ErHo2FeB7 (Cmcm)

The starting structure is that of Ho3FeB7 (Cmcm), with the Ho on one of its sites replaced by Er.

VASP relaxed the atoms and the lattice in PBE, with PBE PAW potentials (B, Fe_pv, Ho_3, Er_3), a 520 eV cutoff, Gaussian smearing of 0.1 eV and 8×8×3 k-points along the computed cell's own vectors. The spins are collinear and spin–orbit coupling is left out, so no moment has an orbital part. An atom's moment is the part within a sphere round it, so the atoms' moments needn't add up to the cell's.

Computing times, on virtual CPUs of a shared server
Method | k-points | Work | Runs | Total CPU time
PBE (VASP) | 8×8×3 | 1 cell of 22 atoms, relaxed | 3 | 2.6 h
A total includes any relaxation, mostly from another method's geometry, and further runs for band edges, spin states, other properties or references, whose cells and meshes can differ.

The 4f electrons of Ho are frozen in the core, as in Ho³⁺, so no computed moment includes theirs. By Hund's rules the free ion has 10 μB, from spin and orbit together, and a crystal's field can lower that. The 4f electrons of Er are frozen in the core, as in Er³⁺, so no computed moment includes theirs. By Hund's rules the free ion has 9 μB, from spin and orbit together, and a crystal's field can lower that. The PBE formation energy is against the pure elements, each relaxed by the same method, and has no fitted corrections. In a test on known compounds, such values lay typically 0.05 eV per atom from measured enthalpies, and over 0.18 in one case of ten. It doesn't show whether the crystal is stable against other compounds.

The crystal is orthorhombic (Cmcm). Its 22-atom cell in extended XYZ format, in Å:
22
Lattice="-3.3956 0 0 -1.6978 7.8103 0 0 0 -9.2415" pbc="T T T"
B -3.396 4.253 -0.309
B -1.698 3.557 -8.932
B -3.396 4.253 -4.311
B -1.698 3.557 -4.93
B -3.396 5.778 -3.208
B -1.698 2.032 -6.033
B -3.396 5.778 -1.413
B -1.698 2.032 -7.829
B -3.396 7.473 -3.716
B -1.698 0.338 -5.526
B -3.396 7.473 -0.905
B -1.698 0.338 -8.336
B -1.698 0.629 -2.31
B -3.396 7.181 -6.931
Fe -1.698 6.964 -2.31
Fe -3.396 0.847 -6.931
Ho -3.396 1.641 -0.562
Ho -1.698 6.169 -8.679
Ho -3.396 1.641 -4.059
Ho -1.698 6.169 -5.183
Er -1.698 4.027 -2.31
Er -3.396 3.784 -6.931

Spin moments in μB, without the 4f electrons of Ho and Er, in the same order of atoms:
PBE: 0.00 0.00 0.00 0.00 0.00 0.00 0.00 0.00 0.00 0.00 0.00 0.00 0.00 0.00 0.00 0.00 0.00 0.00 0.00 0.00 0.00 0.00

Property | Method and value
Net spin moment of the 22-atom cell, without the 4f electrons of Ho and Er | PBE gives 0.00 μB
Formation energy | PBE gives −0.627 eV/atom
Volume | PBE gives 11.14 Å³ per atom

In PBE the state given has no atom with a moment of 0.1 μB or more, and no gap or one of under 0.1 eV. Its spins started with sizes of 3 μB on Fe. The crystal was first relaxed from a start with parallel spins, and one other pattern of signs was then tried at that geometry. That ended with much the same moments as the first. An order that wasn't tried may lie lower. The relaxation kept the symmetry of the atoms and their starting spins. Any distortions of under 0.02 Å were then averaged out.